Trigonal Al4Te2SeS from first principles

Al4Te2SeS was derived from In4Te2SeS (P3m1; itself made from InSe by substitution) by replacing In by Al, then rearranging the S and Se atoms into a pattern of space group P31m.

How was it computed?
Structure relaxed by PBE+D3(BJ) in the program GPAW. Also run on that structure: the hybrid HSE06@PBE (GPAW).

Computing times, on virtual CPUs of a shared server
Method | k-points | One run
PBE+D3(BJ) (GPAW) | 4×4×1 | 4.8 min on 2 CPUs
r2SCAN+D3(BJ) (VASP) | 4×4×1 | not given
HSE06@PBE (GPAW) | 2×2×1 | 1.8 min on 4 CPUs
One run is the wall time to compute the 24-atom cell from scratch, at fixed geometry with those k-points, plus any analysis of its bands, orbitals and charges, which differs between methods.

Spin-orbit coupling is left out of the properties listed below, though the crystal holds Te. The formation energy's elemental references include the S8 molecule.

What does the calculation predict?
Method | Band gap (eV) | Formation energy (eV/atom) | Volume per atom (Å³)
PBE+D3(BJ) | 0.86 | −0.483 | 26.49
HSE06@PBE | 1.48 | n/a | n/a

In PBE+D3(BJ) the gap is indirect. The machine-learned potential PET-MAD-S 1.6+D3(BJ) disagrees on the formation energy, giving −0.632 eV/atom.

What is known of its stability?
At 0 K, the machine-learned potential PET-MAD-S 1.6+D3(BJ) finds no imaginary vibration at the zone centre.

Where are the atoms?
{"space_group": "P31m (No. 157)", "abc_angstrom": [6.673, 6.673, 16.484], "angles": [90, 90, 120], "sites": [["S", "2b", 0.3333, 0.6667, 0.6348], ["Se", "1a", 0, 0, 0.6447], ["Se", "2b", 0.3333, 0.6667, 0.3559], ["S", "1a", 0, 0, 0.3664], ["Al", "3c", 0, 0.3406, 0.5783], ["Al", "3c", 0, 0.3267, 0.4232], ["Al", "2b", 0.3333, 0.6667, 0.9217], ["Al", "1a", 0, 0, 0.92], ["Al", "2b", 0.3333, 0.6667, 0.0762], ["Al", "1a", 0, 0, 0.0745], ["Te", "3c", 0, 0.6649, 0.8368], ["Te", "3c", 0, 0.6683, 0.16]]}